Crystal record: VHf2TaO8 (P2/m)

This crystal was modelled from VNb2TaO8 (P2/m; itself made from NbO2 by substitution) by replacing Nb by Hf.

Structure relaxed by PBE in the program Quantum ESPRESSO. Relaxed separately: the machine-learned potential SevenNet-l3i5.

Computing times, on virtual CPUs of a shared server
Method | k-points | One run
PBE (Quantum ESPRESSO) | 7×11×3 | 3.1 min on 16 CPUs
SevenNet-l3i5 | n/a | 1 s on 1 CPU
One run is the wall time to compute the 12-atom cell from scratch, at fixed geometry with those k-points, plus any analysis of its bands, orbitals and charges, which differs between methods.

PBE often misses the gap of magnetic compounds like this one. The spins were started parallel, and another order may lie lower.

data_VHf2TaO8
_symmetry_space_group_name_H-M 'P2/m'
_symmetry_Int_Tables_number 10
_cell_length_a 4.778
_cell_length_b 3.163
_cell_length_c 9.584
_cell_angle_alpha 90
_cell_angle_beta 90.78
_cell_angle_gamma 90
loop_
_atom_site_label
_atom_site_fract_x
_atom_site_fract_y
_atom_site_fract_z
O1 0.3104 0 0.091
O2 0.7964 0.5 0.1525
O3 0.3088 0 0.5935
O4 0.2046 0.5 0.3516
V1 0.5 0.5 0
Hf1 0.0093 0 0.2325
Ta1 0.5 0.5 0.5

At 0 K, SevenNet-l3i5 finds it unstable, with imaginary vibration at the zone centre (down to 94i cm⁻¹).

Method | Formation energy (eV/atom) | Spin moment per atom (μB) | Volume per atom (Å³)
PBE | −2.988 | 0.16 | 12.07
SevenNet-l3i5 | n/a | n/a | 12.17

It has no band gap in PBE, and the states at the Fermi level are mainly V d.